Relaxed structures: Sn3GeO8

One point defect at a time was put into Sn3GeO8: O vacancy (site 5 of 8); Ge-on-Sn antisite (site 3 of 3); O interstitial. The perfect cell has 36 atoms. Its lattice was held, and the atoms relaxed.

Sn3GeO8 (Cm), relaxed in HSE06:
{"group": "Cm", "cell": {"a": 14.552, "b": 3.107, "c": 10.341, "beta": 133.81}, "sites": [["Ge", "2a", 0.3332, 0.5, 0.4819], ["O", "2a", 0.0426, 0.5, 0.3797], ["O", "2a", 0.1507, 0, 0.9506], ["O", "2a", 0.163, 0, 0.7039], ["O", "2a", 0.2196, 0, 0.368], ["O", "2a", 0.298, 0.5, 0.6273], ["O", "2a", 0.3404, 0.5, 0.0532], ["O", "2a", 0.3428, 0.5, 0.3131], ["O", "2a", 0.4499, 0, 0.6079], ["Sn", "2a", 0.1431, 0.5, 0.8142], ["Sn", "2a", 0.1692, 0, 0.5131], ["Sn", "2a", 0.3474, 0, 0.1872]]}

Sn3GeO8 (Cm), relaxed in r2SCAN+D3(BJ):
{"group": "Cm", "cell": {"a": 14.527, "b": 3.112, "c": 10.298, "beta": 133.8}, "sites": [["Ge", "2a", 0.3332, 0.5, 0.4819], ["O", "2a", 0.0427, 0.5, 0.379], ["O", "2a", 0.15, 0, 0.9522], ["O", "2a", 0.1623, 0, 0.7035], ["O", "2a", 0.2184, 0, 0.3654], ["O", "2a", 0.2993, 0.5, 0.6297], ["O", "2a", 0.3408, 0.5, 0.0515], ["O", "2a", 0.344, 0.5, 0.3141], ["O", "2a", 0.4495, 0, 0.6079], ["Sn", "2a", 0.1427, 0.5, 0.8146], ["Sn", "2a", 0.1694, 0, 0.5133], ["Sn", "2a", 0.3477, 0, 0.187]]}

A neutral O vacancy (site 5 of 8) in Sn3GeO8 (Cm), 36-atom cell, relaxed in HSE06:
35
Lattice="-0.0577 -4.6609 7.2758 0.0577 -4.6609 -7.2758 7.4626 4.6609 -0.0577" pbc="T T T"
Sn 3.921 -1.554 -6.056
O 2.924 -3.106 -5.169
O 0.432 -4.641 -4.56
O 5.317 -1.554 -4.572
Sn 1.409 -3.002 -3.769
Sn 6.118 -3.109 -3.48
Sn 6.118 0.002 -3.48
O 2.31 -4.608 -2.736
O 2.438 -1.554 -2.671
O 7.124 -1.554 -2.601
O 7.081 1.608 -2.623
O 4.577 -3.129 -2.148
O 4.577 0.022 -2.148
Ge 3.532 -4.637 -1.358
Ge 3.663 -1.554 -1.365
O 2.702 -6.215 -0.514
O 2.755 -3.106 -0.511
O 2.755 -0.001 -0.511
O 4.687 -4.665 0.16
O 4.71 -1.554 0.192
O 4.687 1.558 0.16
Sn 3.842 -3.109 1.24
Sn 3.842 0.002 1.24
O 2.866 -4.662 2.107
O 2.85 -1.554 2.141
O 0.375 -3.127 2.716
O 5.285 -3.08 2.682
O 5.285 -0.027 2.682
Sn 1.351 -4.766 3.507
Sn 1.381 -1.554 3.579
Sn 5.911 -1.554 3.904
O 2.253 -3.16 4.54
O 7.023 -0.054 4.653
O 4.375 -1.554 5.124
Ge 3.475 -3.131 5.918

A neutral O vacancy (site 5 of 8) in Sn3GeO8 (Cm), 36-atom cell, relaxed in PBEsol:
35
Lattice="-0.053 -4.6862 7.3135 0.053 -4.6862 -7.3135 7.477 4.6862 -0.0531" pbc="T T T"
Sn 3.923 -1.562 -6.088
O 2.919 -3.121 -5.195
O 0.427 -4.671 -4.603
O 5.324 -1.562 -4.595
Sn 1.41 -3.033 -3.774
Sn 6.125 -3.125 -3.496
Sn 6.125 0.001 -3.496
O 2.309 -4.636 -2.744
O 2.43 -1.562 -2.686
O 7.132 -1.562 -2.59
O 7.094 1.615 -2.612
O 4.578 -3.149 -2.157
O 4.578 0.025 -2.157
Ge 3.545 -4.664 -1.361
Ge 3.666 -1.562 -1.364
O 2.692 -6.248 -0.514
O 2.741 -3.122 -0.511
O 2.741 -0.002 -0.511
O 4.719 -4.69 0.162
O 4.741 -1.562 0.194
O 4.719 1.566 0.162
Sn 3.85 -3.126 1.246
Sn 3.85 0.002 1.246
O 2.866 -4.689 2.119
O 2.858 -1.562 2.157
O 0.374 -3.139 2.711
O 5.312 -3.099 2.686
O 5.312 -0.025 2.686
Sn 1.357 -4.777 3.54
Sn 1.382 -1.562 3.6
Sn 5.931 -1.562 3.916
O 2.256 -3.174 4.569
O 7.041 -0.053 4.702
O 4.387 -1.562 5.149
Ge 3.492 -3.147 5.953

A neutral O vacancy (site 5 of 8) in Sn3GeO8 (Cm), 36-atom cell, relaxed in r2SCAN:
35
Lattice="-0.0588 -4.6742 7.2886 0.0588 -4.6742 -7.2886 7.4601 4.6742 -0.059" pbc="T T T"
Sn 3.921 -1.558 -6.07
O 2.922 -3.114 -5.176
O 0.428 -4.659 -4.579
O 5.313 -1.558 -4.58
Sn 1.407 -3.017 -3.774
Sn 6.115 -3.117 -3.485
Sn 6.115 0.001 -3.485
O 2.312 -4.621 -2.742
O 2.431 -1.558 -2.682
O 7.124 -1.558 -2.594
O 7.085 1.606 -2.611
O 4.57 -3.138 -2.154
O 4.57 0.022 -2.154
Ge 3.534 -4.65 -1.363
Ge 3.655 -1.558 -1.367
O 2.691 -6.232 -0.517
O 2.742 -3.115 -0.513
O 2.742 -0.002 -0.513
O 4.696 -4.678 0.156
O 4.718 -1.558 0.187
O 4.696 1.562 0.156
Sn 3.842 -3.117 1.24
Sn 3.842 0.001 1.24
O 2.864 -4.676 2.112
O 2.849 -1.558 2.145
O 0.369 -3.131 2.71
O 5.286 -3.09 2.686
O 5.286 -0.026 2.686
Sn 1.348 -4.774 3.514
Sn 1.381 -1.558 3.586
Sn 5.922 -1.558 3.907
O 2.253 -3.17 4.547
O 7.026 -0.048 4.678
O 4.375 -1.558 5.129
Ge 3.475 -3.14 5.925

A neutral O vacancy (site 5 of 8) in Sn3GeO8 (Cm), 36-atom cell, relaxed in r2SCAN+D3(BJ):
35
Lattice="-0.0673 -4.6683 7.2634 0.0673 -4.6683 -7.2634 7.4335 4.6683 -0.0677" pbc="T T T"
Sn 3.914 -1.556 -6.055
O 2.915 -3.111 -5.165
O 0.422 -4.654 -4.574
O 5.297 -1.556 -4.565
Sn 1.4 -3.013 -3.772
Sn 6.098 -3.113 -3.472
Sn 6.098 0.001 -3.472
O 2.307 -4.614 -2.743
O 2.423 -1.556 -2.685
O 7.109 -1.556 -2.584
O 7.072 1.598 -2.592
O 4.554 -3.133 -2.149
O 4.554 0.021 -2.15
Ge 3.523 -4.644 -1.365
Ge 3.64 -1.556 -1.367
O 2.675 -6.224 -0.521
O 2.725 -3.11 -0.515
O 2.725 -0.003 -0.515
O 4.685 -4.672 0.149
O 4.685 1.56 0.149
O 4.709 -1.556 0.181
Sn 3.83 -3.113 1.232
Sn 3.83 0.001 1.232
O 2.848 -4.67 2.098
O 2.834 -1.556 2.13
O 0.355 -3.126 2.689
O 5.268 -3.085 2.676
O 5.268 -0.027 2.676
Sn 1.332 -4.767 3.492
Sn 1.37 -1.556 3.565
Sn 5.91 -1.556 3.896
O 2.24 -3.167 4.52
O 7.005 -0.042 4.671
O 4.356 -1.556 5.106
Ge 3.455 -3.136 5.898

A neutral Ge-on-Sn antisite (site 3 of 3) in Sn3GeO8 (Cm), 36-atom cell, relaxed in HSE06:
36
Lattice="-0.0577 -4.6609 7.2758 0.0577 -4.6609 -7.2758 7.4626 4.6609 -0.0577" pbc="T T T"
Sn 3.896 -1.543 -6.009
O 2.876 -3.112 -5.152
O 0.345 -4.661 -4.552
O 5.312 -1.441 -4.521
Sn 1.394 -3.127 -3.708
Sn 6.091 -3.071 -3.485
Ge 6.113 0 -3.476
O 2.347 -4.661 -2.729
O 2.352 -1.569 -2.727
O 7.033 -1.435 -2.648
O 7.033 1.435 -2.648
O 4.555 -3.105 -2.163
O 4.653 0 -2.236
Ge 3.659 -1.561 -1.399
Ge 3.584 -4.661 -1.347
O 2.825 0 -0.593
O 2.77 -6.216 -0.533
O 2.77 -3.106 -0.533
O 4.687 -4.661 0.193
O 4.699 -1.565 0.205
O 4.699 1.565 0.205
Sn 3.836 0 1.233
Sn 3.838 -3.118 1.267
O 2.778 -4.661 2.107
O 2.819 -1.549 2.124
O 0.357 -6.225 2.732
O 0.357 -3.097 2.732
O 5.233 0 2.713
O 5.254 -3.22 2.755
Sn 1.363 -4.661 3.595
Sn 1.337 -1.533 3.568
Sn 6.033 -1.59 3.791
O 2.295 -3.092 4.549
O 7.036 0 4.662
O 4.497 -1.556 5.112
Ge 3.602 -3.099 5.877

A neutral Ge-on-Sn antisite (site 3 of 3) in Sn3GeO8 (Cm), 36-atom cell, relaxed in PBEsol:
36
Lattice="-0.053 -4.6862 7.3135 0.053 -4.6862 -7.3135 7.477 4.6862 -0.0531" pbc="T T T"
Sn 3.899 -1.552 -6.039
O 2.876 -3.13 -5.176
O 0.338 -4.686 -4.589
O 5.322 -1.448 -4.543
Sn 1.393 -3.144 -3.721
Sn 6.101 -3.088 -3.504
Ge 6.124 0 -3.494
O 2.348 -4.686 -2.738
O 2.353 -1.577 -2.738
O 7.043 -1.444 -2.638
O 7.043 1.444 -2.638
O 4.562 -3.125 -2.169
O 4.658 0 -2.242
Ge 3.667 -1.569 -1.401
Ge 3.595 -4.686 -1.349
O 2.81 0 -0.591
O 2.758 -6.252 -0.531
O 2.758 -3.12 -0.531
O 4.718 -4.686 0.198
O 4.73 -1.573 0.209
O 4.73 1.573 0.209
Sn 3.844 0 1.241
Sn 3.846 -3.134 1.274
O 2.778 -4.686 2.113
O 2.823 -1.556 2.137
O 0.361 -6.259 2.725
O 0.361 -3.113 2.725
O 5.252 0 2.723
O 5.269 -3.238 2.77
Sn 1.365 -4.686 3.615
Sn 1.339 -1.542 3.592
Sn 6.048 -1.598 3.809
O 2.3 -3.11 4.576
O 7.052 0 4.707
O 4.509 -1.561 5.144
Ge 3.614 -3.117 5.913

A neutral Ge-on-Sn antisite (site 3 of 3) in Sn3GeO8 (Cm), 36-atom cell, relaxed in r2SCAN:
36
Lattice="-0.0588 -4.6742 7.2886 0.0588 -4.6742 -7.2886 7.4601 4.6742 -0.059" pbc="T T T"
Sn 3.896 -1.547 -6.021
O 2.875 -3.122 -5.161
O 0.34 -4.674 -4.567
O 5.31 -1.443 -4.528
Sn 1.395 -3.136 -3.714
Sn 6.089 -3.08 -3.491
Ge 6.113 0 -3.482
O 2.349 -4.674 -2.734
O 2.356 -1.573 -2.733
O 7.033 -1.439 -2.642
O 7.033 1.439 -2.642
O 4.552 -3.115 -2.167
O 4.652 0 -2.241
Ge 3.658 -1.566 -1.402
Ge 3.583 -4.674 -1.349
O 2.813 0 -0.595
O 2.757 -6.234 -0.533
O 2.757 -3.114 -0.533
O 4.695 -4.674 0.19
O 4.709 -1.569 0.201
O 4.709 1.569 0.201
Sn 3.835 0 1.233
Sn 3.837 -3.127 1.267
O 2.774 -4.674 2.108
O 2.816 -1.553 2.128
O 0.354 -6.243 2.727
O 0.354 -3.106 2.727
O 5.231 0 2.716
O 5.251 -3.231 2.76
Sn 1.362 -4.674 3.6
Sn 1.336 -1.538 3.575
Sn 6.031 -1.594 3.797
O 2.297 -3.101 4.555
O 7.036 0 4.68
O 4.494 -1.559 5.121
Ge 3.599 -3.108 5.887

A neutral Ge-on-Sn antisite (site 3 of 3) in Sn3GeO8 (Cm), 36-atom cell, relaxed in r2SCAN+D3(BJ):
36
Lattice="-0.0673 -4.6683 7.2634 0.0673 -4.6683 -7.2634 7.4335 4.6683 -0.0677" pbc="T T T"
Sn 3.89 -1.546 -6.006
O 2.867 -3.118 -5.151
O 0.333 -4.668 -4.558
O 5.294 -1.441 -4.512
Sn 1.392 -3.132 -3.707
Sn 6.074 -3.076 -3.479
Ge 6.097 0 -3.472
O 2.348 -4.668 -2.735
O 2.354 -1.571 -2.734
O 7.019 -1.437 -2.631
O 7.019 1.437 -2.631
O 4.54 -3.112 -2.161
O 4.64 0 -2.235
Ge 3.647 -1.563 -1.401
Ge 3.572 -4.668 -1.349
O 2.796 0 -0.597
O 2.741 -6.227 -0.535
O 2.741 -3.11 -0.535
O 4.686 -4.668 0.184
O 4.699 -1.567 0.196
O 4.699 1.567 0.196
Sn 3.82 0 1.224
Sn 3.822 -3.123 1.258
O 2.758 -4.668 2.091
O 2.8 -1.551 2.112
O 0.342 -6.235 2.707
O 0.342 -3.102 2.707
O 5.207 0 2.708
O 5.227 -3.227 2.752
Sn 1.351 -4.668 3.58
Sn 1.324 -1.536 3.556
Sn 6.007 -1.592 3.784
O 2.287 -3.097 4.529
O 7.014 0 4.666
O 4.472 -1.557 5.102
Ge 3.58 -3.105 5.862

A neutral O interstitial in Sn3GeO8 (Cm), 36-atom cell, relaxed in HSE06:
37
Lattice="-0.0577 -4.6609 7.2758 0.0577 -4.6609 -7.2758 7.4626 4.6609 -0.0577" pbc="T T T"
Sn 3.895 -1.523 -6.03
O 2.872 -3.068 -5.112
O 0.393 -4.643 -4.567
O 5.281 -1.502 -4.549
Sn 1.397 -3.057 -3.737
Sn 1.384 -6.157 -3.628
Sn 6.061 -3.066 -3.443
Sn 6.076 0.048 -3.438
O 2.286 -1.503 -2.696
O 7.136 1.614 -2.666
O 2.161 -4.557 -2.613
O 7.064 -1.517 -2.553
O 4.464 -2.997 -2.145
O 4.51 -0.044 -2.113
Ge 3.571 -1.516 -1.358
Ge 3.458 -4.503 -1.307
O 2.789 -6.192 -0.552
O 2.657 -3.028 -0.471
O 2.679 0.003 -0.482
O 4.619 -4.589 0.192
O 4.622 -1.531 0.235
O 4.628 1.517 0.285
Sn 3.775 -3.064 1.292
Sn 3.785 0.009 1.313
O 2.811 -4.637 2.143
O 2.794 -1.513 2.207
O 0.404 -6.143 2.637
O 5.326 0.076 2.618
O 5.209 -3.063 2.723
O 0.366 -3.045 2.76
Sn 1.366 -4.602 3.59
Sn 6.109 -1.5 3.675
O 2.301 -3.064 4.587
O 7.035 0.025 4.664
O 4.311 -0.937 4.758
O 4.861 -2.093 5.385
Ge 3.483 -3.196 5.994

A neutral O interstitial in Sn3GeO8 (Cm), 36-atom cell, relaxed in PBEsol:
37
Lattice="-0.053 -4.6862 7.3135 0.053 -4.6862 -7.3135 7.477 4.6862 -0.0531" pbc="T T T"
Sn 3.901 -1.532 -6.065
O 2.88 -3.086 -5.136
O 0.391 -4.67 -4.608
O 5.295 -1.511 -4.576
Sn 1.395 -3.072 -3.756
Sn 1.383 -6.19 -3.64
Sn 6.07 -3.084 -3.46
Sn 6.087 0.048 -3.456
O 2.283 -1.512 -2.704
O 7.147 1.624 -2.656
O 2.144 -4.578 -2.611
O 7.072 -1.527 -2.543
O 4.466 -3.017 -2.152
O 4.518 -0.042 -2.119
Ge 3.575 -1.524 -1.358
Ge 3.464 -4.525 -1.309
O 2.777 -6.228 -0.548
O 2.642 -3.04 -0.466
O 2.667 0.002 -0.48
O 4.65 -4.613 0.192
O 4.654 -1.541 0.238
O 4.665 1.522 0.287
Sn 3.782 -3.081 1.299
Sn 3.796 0.008 1.319
O 2.817 -4.665 2.154
O 2.796 -1.521 2.218
O 0.408 -6.175 2.633
O 5.354 0.075 2.622
O 5.223 -3.081 2.738
O 0.369 -3.061 2.758
Sn 1.369 -4.627 3.613
Sn 6.122 -1.508 3.699
O 2.313 -3.079 4.61
O 7.047 0.024 4.714
O 4.286 -0.952 4.76
O 4.89 -2.085 5.439
Ge 3.501 -3.215 6.028

A neutral O interstitial in Sn3GeO8 (Cm), 36-atom cell, relaxed in r2SCAN:
37
Lattice="-0.0588 -4.6742 7.2886 0.0588 -4.6742 -7.2886 7.4601 4.6742 -0.059" pbc="T T T"
Sn 3.897 -1.528 -6.046
O 2.874 -3.077 -5.122
O 0.391 -4.658 -4.585
O 5.28 -1.506 -4.559
Sn 1.396 -3.063 -3.748
Sn 1.387 -6.174 -3.632
Sn 6.06 -3.075 -3.45
Sn 6.076 0.048 -3.445
O 2.288 -1.507 -2.702
O 7.138 1.618 -2.66
O 2.154 -4.565 -2.614
O 7.065 -1.522 -2.548
O 4.459 -3.006 -2.15
O 4.51 -0.044 -2.116
Ge 3.568 -1.52 -1.361
Ge 3.454 -4.514 -1.311
O 2.778 -6.212 -0.553
O 2.645 -3.036 -0.47
O 2.668 0.004 -0.483
O 4.628 -4.602 0.185
O 4.631 -1.537 0.231
O 4.64 1.518 0.282
Sn 3.774 -3.074 1.292
Sn 3.786 0.008 1.312
O 2.809 -4.652 2.144
O 2.79 -1.517 2.209
O 0.397 -6.159 2.636
O 5.329 0.076 2.619
O 5.204 -3.072 2.731
O 0.364 -3.053 2.757
Sn 1.364 -4.616 3.596
Sn 6.101 -1.504 3.693
O 2.311 -3.072 4.589
O 4.286 -0.94 4.748
O 7.033 0.026 4.686
O 4.872 -2.093 5.41
Ge 3.485 -3.207 6.003

A neutral O interstitial in Sn3GeO8 (Cm), 36-atom cell, relaxed in r2SCAN+D3(BJ):
37
Lattice="-0.0673 -4.6683 7.2634 0.0673 -4.6683 -7.2634 7.4335 4.6683 -0.0677" pbc="T T T"
Sn 3.894 -1.527 -6.032
O 2.869 -3.073 -5.113
O 0.386 -4.652 -4.579
O 5.266 -1.504 -4.542
Sn 1.392 -3.059 -3.746
Sn 6.044 -3.071 -3.437
Sn 6.061 0.048 -3.431
O 2.284 -1.506 -2.703
O 2.149 -4.558 -2.614
O 7.124 1.616 -2.649
O 7.05 -1.521 -2.535
O 4.444 -3.004 -2.145
O 4.497 -0.043 -2.11
Ge 3.554 -1.519 -1.359
Ge 3.442 -4.507 -1.311
O 2.763 -6.205 -0.556
O 2.628 -3.031 -0.472
O 2.652 0.004 -0.485
O 4.619 -4.596 0.177
O 4.621 -1.536 0.225
O 4.632 1.513 0.277
Sn 3.759 -3.07 1.283
Sn 3.771 0.007 1.303
O 2.794 -4.648 2.127
O 2.774 -1.516 2.193
O 0.383 -6.151 2.615
O 5.308 0.076 2.608
O 5.179 -3.068 2.723
O 0.352 -3.048 2.739
Sn 1.354 -4.609 3.575
Sn 1.317 -1.498 3.637
Sn 6.075 -1.502 3.681
O 2.302 -3.068 4.562
O 4.262 -0.941 4.724
O 7.01 0.027 4.673
O 4.854 -2.086 5.396
Ge 3.466 -3.203 5.978
